Relaxed structures: ZrNb3C4

In ZrNb3C4, every Nb atom was replaced by V, Hf or Ta. Each began in the structure of ZrNb3C4, and the atoms and the lattice relaxed within its symmetry.

ZrNb3C4 (R-3m), relaxed in r2SCAN (VASP):
{"group": "R-3m", "cell": {"a": 3.22, "c": 31.555}, "sites": [["C", "6c", 0, 0, 0.1258], ["C", "6c", 0, 0, 0.3774], ["Nb", "3b", 0, 0, 0.5], ["Nb", "6c", 0, 0, 0.2483], ["Zr", "3a", 0, 0, 0]]}

ZrHf3C4 (R-3m), relaxed in PBE (VASP):
{"group": "R-3m", "cell": {"a": 3.297, "c": 32.306}, "sites": [["C", "6c", 0, 0, 0.1252], ["C", "6c", 0, 0, 0.3758], ["Hf", "3b", 0, 0, 0.5], ["Hf", "6c", 0, 0, 0.2496], ["Zr", "3a", 0, 0, 0]]}

ZrHf3C4 (R-3m), relaxed in r2SCAN (VASP):
{"group": "R-3m", "cell": {"a": 3.29, "c": 32.245}, "sites": [["C", "6c", 0, 0, 0.1253], ["C", "6c", 0, 0, 0.376], ["Hf", "3b", 0, 0, 0.5], ["Hf", "6c", 0, 0, 0.2495], ["Zr", "3a", 0, 0, 0]]}

ZrTa3C4 (R-3m), relaxed in PBE (VASP):
{"group": "R-3m", "cell": {"a": 3.202, "c": 31.425}, "sites": [["C", "6c", 0, 0, 0.1259], ["C", "6c", 0, 0, 0.3782], ["Ta", "3b", 0, 0, 0.5], ["Ta", "6c", 0, 0, 0.2484], ["Zr", "3a", 0, 0, 0]]}

ZrV3C4 (R-3m), held on the lattice of ZrNb3C4, relaxed in PBE (VASP):
{"group": "R-3m", "cell": {"a": 3.206, "c": 31.44}, "sites": [["C", "6c", 0, 0, 0.1271], ["C", "6c", 0, 0, 0.3813], ["V", "3b", 0, 0, 0.5], ["V", "6c", 0, 0, 0.2456], ["Zr", "3a", 0, 0, 0]]}

ZrV3C4 (R-3m), held on the lattice of ZrNb3C4, relaxed in r2SCAN (VASP):
{"group": "R-3m", "cell": {"a": 3.219, "c": 31.559}, "sites": [["C", "6c", 0, 0, 0.127], ["C", "6c", 0, 0, 0.3812], ["V", "3b", 0, 0, 0.5], ["V", "6c", 0, 0, 0.2456], ["Zr", "3a", 0, 0, 0]]}
